Crystal record: ZrPtSi4 (Amm2)

This crystal was built from TiNiSi4 (Amm2; itself made from TiSi2 by substitution) by replacing Ni by Pt, then replacing Ti by Zr.

PBEsol: plane-wave DFT (GPAW), gave the structure

Computing times, on virtual CPUs of a shared server
Method | k-points | One run
PBEsol (GPAW) | 11×9×11 | 3 min on 8 CPUs
r2SCAN (VASP) | 11×9×11 | not given
One run is the wall time to compute the 6-atom cell from scratch, at fixed geometry with those k-points, plus any analysis of its bands, orbitals and charges, which differs between methods.

A machine-learned potential finds that this structure, once disturbed, distorts and gains at least 138 meV per atom. The density of states is a broadened average over interpolated bands, and can be 20% or more from the value at the Fermi level itself.

data_ZrPtSi4
_symmetry_space_group_name_H-M 'Amm2'
_symmetry_Int_Tables_number 38
_cell_length_a 4.149
_cell_length_b 3.552
_cell_length_c 12.404
_cell_angle_alpha 90
_cell_angle_beta 90
_cell_angle_gamma 90
loop_
_atom_site_label
_atom_site_fract_x
_atom_site_fract_y
_atom_site_fract_z
Si1 0.5 0 0.4221
Si2 0 0 0.5553
Si3 0.5 0 0.7705
Si4 0 0 0.2511
Zr1 0.5 0 0.0984
Pt1 0 0 0.9025

Formation energy (eV/atom): PBEsol gives −0.358
Volume per atom (Å³): PBEsol gives 15.23
Density of states at E_F (states/eV per atom): PBEsol gives 0.47

It has no band gap in PBEsol. The machine-learned potential PET-MAD-S 1.6 has no result, as it relaxes the parent to another structure.